Relaxed structures: PtAu15

One point defect at a time was put into PtAu15: Au vacancy (site 3 of 5); Au vacancy (site 4 of 5); N interstitial. The perfect cell has 32 atoms. Its lattice was held, and the atoms relaxed.

A neutral Au vacancy (site 3 of 5) in PtAu15 (P-6m2), 32-atom cell, relaxed in r2SCAN:
{"group": "Amm2", "cell": {"a": 19.635, "b": 5.726, "c": 9.918}, "sites": [["Au", "2b", 0.5, 0, 0.5009], ["Au", "4c", 0.1211, 0, 0.667], ["Au", "4c", 0.1214, 0, 0.1667], ["Au", "4c", 0.2454, 0, 0.4994], ["Au", "4c", 0.2476, 0, 0.0001], ["Au", "4c", 0.3727, 0, 0.6662], ["Au", "4c", 0.3761, 0, 0.1658], ["Au", "4d", 0, 0.2486, 0.7447], ["Au", "4e", 0.5, 0.2488, 0.7501], ["Au", "8f", 0.1173, 0.248, 0.4193], ["Au", "8f", 0.2478, 0.2489, 0.2508], ["Au", "8f", 0.3753, 0.249, 0.917], ["Pt", "2a", 0, 0, 0.9967], ["Pt", "2b", 0.5, 0, 0]]}

A neutral Au vacancy (site 3 of 5) in PtAu15 (P-6m2), 32-atom cell, relaxed in PBEsol:
{"group": "Amm2", "cell": {"a": 19.346, "b": 5.68, "c": 9.838}, "sites": [["Au", "2b", 0.5, 0, 0.5005], ["Au", "4c", 0.1212, 0, 0.6664], ["Au", "4c", 0.1219, 0, 0.1662], ["Au", "4c", 0.2459, 0, 0.4995], ["Au", "4c", 0.2477, 0, 0.0001], ["Au", "4c", 0.373, 0, 0.6666], ["Au", "4c", 0.3756, 0, 0.1662], ["Au", "4d", 0, 0.249, 0.7461], ["Au", "4e", 0.5, 0.2491, 0.75], ["Au", "8f", 0.1184, 0.2484, 0.4185], ["Au", "8f", 0.2479, 0.249, 0.2507], ["Au", "8f", 0.3749, 0.2491, 0.9173], ["Pt", "2a", 0, 0, 0.9976], ["Pt", "2b", 0.5, 0, 0.9998]]}

A neutral Au vacancy (site 4 of 5) in PtAu15 (P-6m2), 32-atom cell, relaxed in r2SCAN:
{"group": "Amm2", "cell": {"a": 19.635, "b": 5.726, "c": 9.918}, "sites": [["Au", "2a", 0, 0, 0.4987], ["Au", "2a", 0, 0, 0.9993], ["Au", "2b", 0.5, 0, 0.0016], ["Au", "4c", 0.1257, 0, 0.6676], ["Au", "4c", 0.1275, 0, 0.167], ["Au", "4c", 0.254, 0, 0.5016], ["Au", "4c", 0.376, 0, 0.1635], ["Au", "4c", 0.3815, 0, 0.6621], ["Au", "4d", 0, 0.2492, 0.2498], ["Au", "4e", 0.5, 0.2472, 0.2533], ["Au", "8f", 0.1281, 0.2492, 0.9182], ["Au", "8f", 0.2523, 0.249, 0.7509], ["Au", "8f", 0.3779, 0.2499, 0.9147], ["Pt", "4c", 0.2518, 0, 0.0015]]}

A neutral Au vacancy (site 4 of 5) in PtAu15 (P-6m2), 32-atom cell, relaxed in PBEsol:
{"group": "Amm2", "cell": {"a": 19.346, "b": 5.68, "c": 9.838}, "sites": [["Au", "2a", 0, 0, 0.0014], ["Au", "2b", 0.5, 0, 0.4994], ["Au", "2b", 0.5, 0, 0], ["Au", "4c", 0.1194, 0, 0.6631], ["Au", "4c", 0.1241, 0, 0.1643], ["Au", "4c", 0.2464, 0, 0.5011], ["Au", "4c", 0.3729, 0, 0.1665], ["Au", "4c", 0.3742, 0, 0.6671], ["Au", "4d", 0, 0.2477, 0.2527], ["Au", "4e", 0.5, 0.2493, 0.2504], ["Au", "8f", 0.1221, 0.25, 0.4154], ["Au", "8f", 0.2479, 0.2492, 0.7505], ["Au", "8f", 0.3723, 0.2492, 0.9176], ["Pt", "4c", 0.2483, 0, 0.001]]}

A neutral N interstitial in PtAu15 (P-6m2), 32-atom cell, relaxed in r2SCAN:
33
Lattice="5.7263 0 0 -2.8632 4.9591 0 0 0 19.6353" pbc="T T T"
Au -1.358 2.445 0.002
Au 1.498 2.441 0.012
Pt -2.791 4.918 0.013
Au 0.067 4.912 0.002
Au 1.506 0.783 2.391
Au 4.382 0.776 2.361
Au 0.088 3.255 2.413
Au 2.938 3.264 2.391
Au -1.336 2.433 4.766
Au -2.748 4.892 4.783
Au 0.088 4.899 4.766
Au 1.537 2.419 4.874
Au 4.389 0.772 7.006
Au 1.502 0.797 7.305
Au 0.049 3.278 7.256
Au 2.924 3.259 7.305
N 4.391 0.771 9.105
Au 1.29 2.561 9.814
Au 2.614 0.06 9.859
Au 4.118 2.665 9.859
Pt 5.701 0.015 10.249
Au 0.054 3.275 12.333
Au 1.484 0.805 12.457
Au 4.313 0.816 12.496
Au 2.908 3.271 12.457
Au 1.489 2.446 14.823
Au -1.373 2.45 14.849
Au 0.055 4.923 14.849
Au -2.808 4.927 14.883
Au 0.066 3.268 17.221
Au 1.487 0.788 17.27
Au 4.362 0.788 17.275
Au 2.924 3.277 17.27

A neutral N interstitial in PtAu15 (P-6m2), 32-atom cell, relaxed in PBEsol:
33
Lattice="5.6797 0 0 -2.8399 4.9188 0 0 0 19.3458" pbc="T T T"
Au -1.36 2.43 -0.002
Au 1.475 2.428 0.008
Pt -2.781 4.885 0.005
Au 0.056 4.882 -0.002
Au 4.328 0.78 2.34
Au 1.477 0.789 2.364
Au 0.073 3.237 2.38
Au 2.895 3.245 2.364
Au -1.345 2.434 4.708
Au -2.743 4.863 4.72
Au 0.06 4.867 4.708
Au 1.507 2.409 4.853
Au 4.324 0.783 6.886
Au 0.042 3.255 7.198
Au 1.469 0.788 7.271
Au 2.892 3.253 7.271
N 4.353 0.766 8.923
Au 1.387 2.478 9.714
Au -1.469 2.584 9.792
Au -0.133 4.899 9.792
Pt -2.781 4.885 9.929
Au 1.449 0.811 12.239
Au 4.284 0.806 12.224
Au 0.04 3.256 12.205
Au 2.862 3.259 12.239
Au -1.376 2.432 14.606
Au 1.469 2.431 14.599
Au -2.801 4.896 14.62
Au 0.045 4.895 14.606
Au 1.459 0.79 16.997
Au 4.31 0.791 16.996
Au 0.049 3.251 16.967
Au 2.885 3.26 16.997
